Relaxed structures: MnAu2Al

One point defect at a time was put into MnAu2Al: Al vacancy; Al-on-Mn antisite. The perfect cell has 32 atoms. Its lattice was held, and the atoms relaxed.

MnAu2Al (P63/mmc), spin-polarized, relaxed in r2SCAN:
{"group": "P6_3/mmc", "cell": {"a": 4.356, "c": 8.45}, "sites": [["Al", "2a", 0, 0, 0], ["Au", "4f", "1/3", "2/3", 0.5869], ["Mn", "2c", "1/3", "2/3", 0.25]]}

MnAu2Al (P63/mmc), spin-polarized, relaxed in PBEsol:
{"group": "P6_3/mmc", "cell": {"a": 4.335, "c": 8.282}, "sites": [["Al", "2a", 0, 0, 0], ["Au", "4f", "1/3", "2/3", 0.0863], ["Mn", "2d", "1/3", "2/3", 0.75]]}

MnAu2Al (P63/mmc), spin-polarized, relaxed in r2SCAN+rVV10:
{"group": "P6_3/mmc", "cell": {"a": 4.342, "c": 8.402}, "sites": [["Al", "2a", 0, 0, 0], ["Au", "4f", "1/3", "2/3", 0.5868], ["Mn", "2c", "1/3", "2/3", 0.25]]}

A neutral Al vacancy in MnAu2Al (P63/mmc), 32-atom cell, spin-polarized, relaxed in r2SCAN:
{"group": "P-3m1", "cell": {"a": 8.712, "c": 8.45}, "sites": [["Al", "1b", 0, 0, 0.5], ["Al", "3e", 0, 0.5, 0], ["Al", "3f", 0, 0.5, 0.5], ["Au", "2d", "1/3", "2/3", 0.0937], ["Au", "2d", "1/3", "2/3", 0.4183], ["Au", "6i", 0.166, 0.3319, 0.5894], ["Au", "6i", 0.1662, 0.3325, 0.9165], ["Mn", "2d", "1/3", "2/3", 0.7532], ["Mn", "6i", 0.1643, 0.3286, 0.2486]]}

A neutral Al vacancy in MnAu2Al (P63/mmc), 32-atom cell, spin-polarized, relaxed in PBEsol:
{"group": "P-3m1", "cell": {"a": 8.67, "c": 8.282}, "sites": [["Al", "1b", 0, 0, 0.5], ["Al", "3e", 0, 0.5, 0], ["Al", "3f", 0, 0.5, 0.5], ["Au", "2d", "1/3", "2/3", 0.5816], ["Au", "2d", "1/3", "2/3", 0.9086], ["Au", "6i", 0.1648, 0.3296, 0.083], ["Au", "6i", 0.1661, 0.3322, 0.411], ["Mn", "2d", "1/3", "2/3", 0.2459], ["Mn", "6i", 0.1656, 0.3312, 0.7513]]}

A neutral Al vacancy in MnAu2Al (P63/mmc), 32-atom cell, spin-polarized, relaxed in r2SCAN+rVV10:
{"group": "P-3m1", "cell": {"a": 8.684, "c": 8.402}, "sites": [["Al", "1b", 0, 0, 0.5], ["Al", "3e", 0, 0.5, 0], ["Al", "3f", 0, 0.5, 0.5], ["Au", "2d", "1/3", "2/3", 0.093], ["Au", "2d", "1/3", "2/3", 0.4179], ["Au", "6i", 0.1657, 0.3314, 0.9164], ["Au", "6i", 0.1661, 0.3322, 0.5893], ["Mn", "2d", "1/3", "2/3", 0.7534], ["Mn", "6i", 0.1644, 0.3289, 0.2486]]}

A neutral Al-on-Mn antisite in MnAu2Al (P63/mmc), 32-atom cell, spin-polarized, relaxed in r2SCAN:
{"group": "P-6m2", "cell": {"a": 8.712, "c": 8.45}, "sites": [["Al", "1e", "2/3", "1/3", 0], ["Al", "2g", 0, 0, 0.2443], ["Al", "6n", 0.0025, 0.5013, 0.2592], ["Au", "2h", "1/3", "2/3", 0.1632], ["Au", "2i", "2/3", "1/3", 0.3369], ["Au", "6n", 0.1657, 0.3314, 0.3362], ["Au", "6n", 0.3381, 0.1691, 0.1622], ["Mn", "1d", "1/3", "2/3", 0.5], ["Mn", "3j", 0.1675, 0.335, 0], ["Mn", "3k", 0.3315, 0.1658, 0.5]]}

A neutral Al-on-Mn antisite in MnAu2Al (P63/mmc), 32-atom cell, spin-polarized, relaxed in PBEsol:
{"group": "P-6m2", "cell": {"a": 8.67, "c": 8.282}, "sites": [["Al", "1b", 0, 0, 0.5], ["Al", "2h", "1/3", "2/3", 0.2726], ["Al", "6n", 0.3379, 0.169, 0.2148], ["Au", "2g", 0, 0, 0.1638], ["Au", "2i", "2/3", "1/3", 0.3356], ["Au", "6n", 0.0074, 0.5037, 0.1645], ["Au", "6n", 0.1627, 0.3255, 0.3371], ["Mn", "1e", "2/3", "1/3", 0], ["Mn", "3j", 0.167, 0.334, 0], ["Mn", "3k", 0.5012, 0.0024, 0.5]]}

A neutral Al-on-Mn antisite in MnAu2Al (P63/mmc), 32-atom cell, spin-polarized, relaxed in r2SCAN+rVV10:
{"group": "P-6m2", "cell": {"a": 8.684, "c": 8.402}, "sites": [["Al", "1c", "1/3", "2/3", 0], ["Al", "2i", "2/3", "1/3", 0.2439], ["Al", "6n", 0.1654, 0.3308, 0.2595], ["Au", "2g", 0, 0, 0.1633], ["Au", "2h", "1/3", "2/3", 0.3368], ["Au", "6n", 0.0046, 0.5023, 0.1623], ["Au", "6n", 0.3353, 0.1677, 0.3362], ["Mn", "1b", 0, 0, 0.5], ["Mn", "3j", 0.3316, 0.1658, 0], ["Mn", "3k", 0.5009, 0.0018, 0.5]]}
